Relaxed structures: Ge3N4

Biaxial strain was applied to Ge3N4 in the (0001) plane. Positive strain is tensile. The atoms and the rest of the lattice relaxed, so that the only stress is the imposed one.

Ge3N4 (P63/m), -1.5% biaxial strain in the (0001) plane, relaxed in PBEsol (GPAW):
{"group": "P6_3/m", "cell": {"a": 7.972, "c": 3.123}, "sites": [["Ge", "6h", 0.1649, 0.4059, 0.75], ["N", "2d", "1/3", "2/3", 0.75], ["N", "6h", 0.0235, 0.3294, 0.25]]}

Ge3N4 (P63/m), -3% biaxial strain in the (0001) plane, relaxed in PBEsol (GPAW):
{"group": "P6_3/m", "cell": {"a": 7.85, "c": 3.152}, "sites": [["Ge", "6h", 0.1605, 0.4049, 0.75], ["N", "2d", "1/3", "2/3", 0.75], ["N", "6h", 0.0221, 0.3281, 0.25]]}

Ge3N4 (P63/m), -4.5% biaxial strain in the (0001) plane, relaxed in PBEsol (GPAW):
{"group": "P6_3/m", "cell": {"a": 7.729, "c": 3.185}, "sites": [["Ge", "6h", 0.1557, 0.4037, 0.75], ["N", "2d", "1/3", "2/3", 0.75], ["N", "6h", 0.0208, 0.3264, 0.25]]}

Ge3N4 (P63/m), -4.5% biaxial strain in the (0001) plane, other dimensions held, relaxed in PBEsol (GPAW):
{"group": "P6_3/m", "cell": {"a": 7.729, "c": 3.098}, "sites": [["Ge", "6h", 0.1539, 0.4057, 0.75], ["N", "2d", "1/3", "2/3", 0.75], ["N", "6h", 0.0155, 0.3258, 0.25]]}
